In5P3Sb2 (R3m)

The starting structure is that of InP (F-43m), with 2/5 of the P replaced by Sb in one ordered arrangement.

How was it computed?
Structure relaxed by PBEsol in a DFT program. Relaxed separately: the machine-learned potential PET-OMat-S and r2SCAN+D3(BJ)-ATM.

Computing times, on virtual CPUs of a shared Intel Xeon (Granite Rapids) server
Method | k-points | Work | Runs | Total CPU time
PBEsol | 4×4×1 to 7×7×7 | 3 cells of 10 to 30 atoms, relaxed, some with phonons and elastic constants | 59 | 2.4 h
r2SCAN+D3(BJ)-ATM | 6×6×6 or 7×7×7 | 2 cells of 10 to 20 atoms, relaxed | 13 | 37 min
PET-OMat-S | n/a | 3 cells of 10 to 30 atoms, relaxed, some with phonons and elastic constants | 103 | 0.9 min
This crystal was computed as one of a series. A total includes any relaxation, mostly from another method's geometry, and further runs for band edges, spin states, other properties or references, whose cells and meshes can differ.

The formation energy's elemental references include orthorhombic P. The hardness isn't simulated, but is estimated as 0.151 times the shear modulus, by Teter's empirical rule. In tests on known covalent crystals, that was typically within 20% of the measured hardness, and at times 50% off. It leaves out the hardening of real samples by alloying, dopants and other defects.

Where are the atoms?
The crystal is trigonal (R3m). Its primitive cell in extended XYZ format, in Å:
10
Lattice="-4.3329 0 0 2.1664 -3.7524 0 2.1664 1.2508 17.7686" pbc="T T T"
P 0 0 7.737
P 0 -2.502 4.425
P -2.166 -1.251 1.121
In 0 0 0.377
In 2.166 -1.251 14.195
In 0 0 10.272
In 0 -2.502 6.98
In -2.166 -1.251 3.683
Sb 0 -2.502 15.32
Sb 2.166 -1.251 11.406

What does the calculation predict?
Property | PBEsol | PET-OMat-S | r2SCAN+D3(BJ)-ATM
Formation energy (eV/atom) | −0.102 | −0.130 | −0.245
Bulk modulus (GPa) | 54 | 45 | n/a
Vickers hardness estimate (GPa) | 3.7 | 3.4 | n/a
Shear modulus (GPa) | 25 | 22 | n/a

What is known of its stability?
At 0 K, PBEsol finds no imaginary vibration at the zone centre.